Relaxed structures: TiRu

In TiRu, every Ti atom was replaced by Si, Sc or Hf. Each began in the structure of TiRu, and the atoms and the lattice relaxed within its symmetry.

SiRu (Pm-3m), relaxed in PBEsol+SOC (VASP):
{"group": "Pm-3m", "cell": {"a": 2.911}, "sites": [["Ru", "1b", 0.5, 0.5, 0.5], ["Si", "1a", 0, 0, 0]]}

ScRu (Pm-3m), relaxed in PBEsol+SOC (VASP):
{"group": "Pm-3m", "cell": {"a": 3.169}, "sites": [["Ru", "1b", 0.5, 0.5, 0.5], ["Sc", "1a", 0, 0, 0]]}

HfRu (Pm-3m), relaxed in PBEsol+SOC (VASP):
{"group": "Pm-3m", "cell": {"a": 3.202}, "sites": [["Hf", "1a", 0, 0, 0], ["Ru", "1b", 0.5, 0.5, 0.5]]}

HfRu (Pm-3m), held on the lattice of TiRu, relaxed in PBEsol (our DFT code):
{"group": "Pm-3m", "cell": {"a": 3.046}, "sites": [["Hf", "1a", 0, 0, 0], ["Ru", "1b", 0.5, 0.5, 0.5]]}

HfRu (Pm-3m), held on the lattice of TiRu, relaxed in PBEsol+SOC (VASP):
{"group": "Pm-3m", "cell": {"a": 3.044}, "sites": [["Hf", "1a", 0, 0, 0], ["Ru", "1b", 0.5, 0.5, 0.5]]}

HfRu (Pm-3m), held on the lattice of TiRu, relaxed in r2SCAN (our DFT code):
{"group": "Pm-3m", "cell": {"a": 3.066}, "sites": [["Hf", "1a", 0, 0, 0], ["Ru", "1b", 0.5, 0.5, 0.5]]}
